Relaxed structures: Cs2YScS4

In Cs2YScS4, every S atom was replaced by O, Se or Te. Each began in the structure of Cs2YScS4, and the atoms and the lattice relaxed within its symmetry.

Cs2YScS4 (P-3m1), relaxed in HSE06 (VASP):
{"group": "P-3m1", "cell": {"a": 3.984, "c": 15.938}, "sites": [["Cs", "2d", "1/3", "2/3", 0.2547], ["S", "2d", "1/3", "2/3", 0.584], ["S", "2d", "1/3", "2/3", 0.9061], ["Sc", "1b", 0, 0, 0.5], ["Y", "1a", 0, 0, 0]]}

Cs2YScS4 (P-3m1), relaxed in PBEsol (VASP):
{"group": "P-3m1", "cell": {"a": 3.937, "c": 15.734}, "sites": [["Cs", "2d", "1/3", "2/3", 0.2549], ["S", "2d", "1/3", "2/3", 0.5849], ["S", "2d", "1/3", "2/3", 0.9048], ["Sc", "1b", 0, 0, 0.5], ["Y", "1a", 0, 0, 0]]}

Cs2YScO4 (P-3m1), relaxed in PBEsol (VASP):
{"group": "P-3m1", "cell": {"a": 3.412, "c": 13.386}, "sites": [["Cs", "2d", "1/3", "2/3", 0.2551], ["O", "2d", "1/3", "2/3", 0.5761], ["O", "2d", "1/3", "2/3", 0.914], ["Sc", "1b", 0, 0, 0.5], ["Y", "1a", 0, 0, 0]]}

Cs2YScO4 (P-3m1), relaxed in r2SCAN (VASP):
{"group": "P-3m1", "cell": {"a": 3.443, "c": 13.553}, "sites": [["Cs", "2d", "1/3", "2/3", 0.2549], ["O", "2d", "1/3", "2/3", 0.5755], ["O", "2d", "1/3", "2/3", 0.9149], ["Sc", "1b", 0, 0, 0.5], ["Y", "1a", 0, 0, 0]]}

Cs2YScSe4 (P-3m1), relaxed in PBEsol (VASP):
{"group": "P-3m1", "cell": {"a": 4.095, "c": 16.346}, "sites": [["Cs", "2d", "1/3", "2/3", 0.2547], ["Sc", "1b", 0, 0, 0.5], ["Se", "2d", "1/3", "2/3", 0.5868], ["Se", "2d", "1/3", "2/3", 0.9031], ["Y", "1a", 0, 0, 0]]}

Cs2YScSe4 (P-3m1), relaxed in r2SCAN (VASP):
{"group": "P-3m1", "cell": {"a": 4.149, "c": 16.62}, "sites": [["Cs", "2d", "1/3", "2/3", 0.2545], ["Sc", "1b", 0, 0, 0.5], ["Se", "2d", "1/3", "2/3", 0.5859], ["Se", "2d", "1/3", "2/3", 0.9044], ["Y", "1a", 0, 0, 0]]}

Cs2YScTe4 (P-3m1), relaxed in PBEsol (VASP):
{"group": "P-3m1", "cell": {"a": 4.375, "c": 17.439}, "sites": [["Cs", "2d", "1/3", "2/3", 0.2545], ["Sc", "1b", 0, 0, 0.5], ["Te", "2d", "1/3", "2/3", 0.5889], ["Te", "2d", "1/3", "2/3", 0.901], ["Y", "1a", 0, 0, 0]]}

Cs2YScTe4 (P-3m1), relaxed in r2SCAN (VASP):
{"group": "P-3m1", "cell": {"a": 4.45, "c": 17.745}, "sites": [["Cs", "2d", "1/3", "2/3", 0.2543], ["Sc", "1b", 0, 0, 0.5], ["Te", "2d", "1/3", "2/3", 0.588], ["Te", "2d", "1/3", "2/3", 0.9025], ["Y", "1a", 0, 0, 0]]}

Cs2YScSe4 (P-3m1), held on the lattice of Cs2YScS4, relaxed in HSE06 (VASP):
{"group": "P-3m1", "cell": {"a": 3.984, "c": 15.938}, "sites": [["Cs", "2d", "1/3", "2/3", 0.255], ["Sc", "1b", 0, 0, 0.5], ["Se", "2d", "1/3", "2/3", 0.5893], ["Se", "2d", "1/3", "2/3", 0.9003], ["Y", "1a", 0, 0, 0]]}

Cs2YScSe4 (P-3m1), held on the lattice of Cs2YScS4, relaxed in PBEsol (VASP):
{"group": "P-3m1", "cell": {"a": 3.937, "c": 15.734}, "sites": [["Cs", "2d", "1/3", "2/3", 0.2552], ["Sc", "1b", 0, 0, 0.5], ["Se", "2d", "1/3", "2/3", 0.5902], ["Se", "2d", "1/3", "2/3", 0.8989], ["Y", "1a", 0, 0, 0]]}

Cs2YScSe4 (P-3m1), held on the lattice of Cs2YScS4, relaxed in r2SCAN (VASP):
{"group": "P-3m1", "cell": {"a": 3.988, "c": 16.007}, "sites": [["Cs", "2d", "1/3", "2/3", 0.255], ["Sc", "1b", 0, 0, 0.5], ["Se", "2d", "1/3", "2/3", 0.5891], ["Se", "2d", "1/3", "2/3", 0.9004], ["Y", "1a", 0, 0, 0]]}
